Orthorhombic SrCaPd4Al2 from first principles

This crystal was derived from SrPd2Al (Pmmn) by making a 1 + 1 superlattice of Sr and Ca (010) planes (on the ordered crystal's own axes).

How was it computed?
Structure relaxed by r2SCAN in the program VASP. Relaxed separately: PBEsol (VASP) and the machine-learned potential MACE-MPA-0.

Computing times, on virtual CPUs of a shared Intel Xeon server
Method | k-points | One run
r2SCAN (VASP) | 8×6×5 | not given
r2SCAN (GPAW) | 8×6×5 | 2.8 min on 8 CPUs
PBEsol (VASP) | 8×6×5 | not given
SCAN (VASP) | 8×6×5 | not given
MACE-MPA-0 | n/a | under 1 s on 1 CPU
One run is the wall time to compute the 8-atom cell from scratch, at fixed geometry with those k-points, plus any analysis of its bands, orbitals and charges, which differs between methods.

The density of states is a broadened average over interpolated bands, and can be 20% or more from the value at the Fermi level itself. The k-mesh alone can make changes of about 3% in the density of states, so its trend here is hardly resolved.

Where are the atoms?
data_SrCaPd4Al2
_symmetry_space_group_name_H-M 'Pmm2'
_symmetry_Int_Tables_number 25
_cell_length_a 4.263
_cell_length_b 6.873
_cell_length_c 5.797
_cell_angle_alpha 90
_cell_angle_beta 90
_cell_angle_gamma 90
loop_
_atom_site_label
_atom_site_fract_x
_atom_site_fract_y
_atom_site_fract_z
Al1 0.5 0 0.3734
Al2 0 0.5 0.6262
Ca1 0.5 0.5 0.1477
Sr1 0 0 0.8585
Pd1 0.5 0.3029 0.6399
Pd2 0 0.201 0.3572

What does the calculation predict?
Formation energy (eV/atom): r2SCAN gives −0.786, PBEsol gives −0.728, MACE-MPA-0 gives −0.761
Volume per atom (Å³): r2SCAN gives 21.23, PBEsol gives 20.69, MACE-MPA-0 gives 21.71
Bulk modulus (GPa): MACE-MPA-0 gives 47
Density of states within 0.4 eV of E_F (states/eV per atom): r2SCAN gives 0.35, PBEsol gives 0.38

It has no band gap in r2SCAN, and the states at the Fermi level are mainly Pd d and Pd p.

What is known of its stability?
At 0 K, MACE-MPA-0 finds no imaginary vibration in a supercell of 64 atoms.